Computed properties of Zn3SeTe2 (P3m1)

This crystal was modelled from Cd3SeTe2 (P3m1; itself made from CdTe by substitution) by replacing Cd by Zn.

Our DFT code relaxed the cell in PBE, with our DFT code's soft PAW datasets, plane waves to 420 eV, Gaussian smearing of 0.02 eV. That geometry also served for the hybrid HSE06 (VASP). A copy was also relaxed with the machine-learned potential PET-OMAD-S and r2SCAN (our DFT code).

Computing times, on virtual CPUs of a shared Intel Xeon (Granite Rapids) server
Method | k-points | One run
PBE (our DFT code) | 7×7×3 | 54 s on 1 CPU
r2SCAN (our DFT code) | 7×7×3 | 24 s on 1 CPU
HSE06 (VASP) | 4×4×1 | not given
PET-OMAD-S | n/a | under 1 s on 1 CPU
One run is the wall time to compute the 6-atom cell from scratch, at fixed geometry with those k-points, plus any analysis of its bands, orbitals and charges, which differs between methods.

Spin-orbit coupling is left out of the properties listed below, though the crystal holds Te.

Property | PBE | HSE06 | PET-OMAD-S | r2SCAN
Band gap (eV) | 0.55 | 1.50 | n/a | 1.10
Formation energy (eV/atom) | −0.523 | n/a | −0.470 | −0.633
Volume per atom (Å³) | 27.50 | n/a | 26.11 | 26.60
Bulk modulus (GPa) | 47 | n/a | 53 | 54
Harmonic-mean electron mass (m_e) | 0.079 | n/a | n/a | 0.130
Harmonic-mean hole mass (m_e) | 0.18 | n/a | n/a | 0.24
Shear modulus (GPa) | 23 | n/a | 25 | 26
Debye temperature from elasticity (K) | 231 | n/a | 235 | 243
Highest TO phonon at Γ (cm⁻¹) | 205 | n/a | 214 | n/a

In PBE the gap is direct; the valence edge is mainly Te p. The force field Stillinger-Weber disagrees on the highest TO phonon at Γ, giving 309 cm⁻¹.

At 0 K, PBE finds no imaginary vibration at the zone centre.

The crystal is trigonal, P3m1 (No. 156), with a = 4.272 Å, c = 10.441 Å. Its sites are Se 1b (1/3, 2/3, 0.9174); Zn 1a (0, 0, 0.9872), 1c (2/3, 1/3, 0.3338), 1b (1/3, 2/3, 0.6796); Te 1a (0, 0, 0.2433), 1c (2/3, 1/3, 0.5888).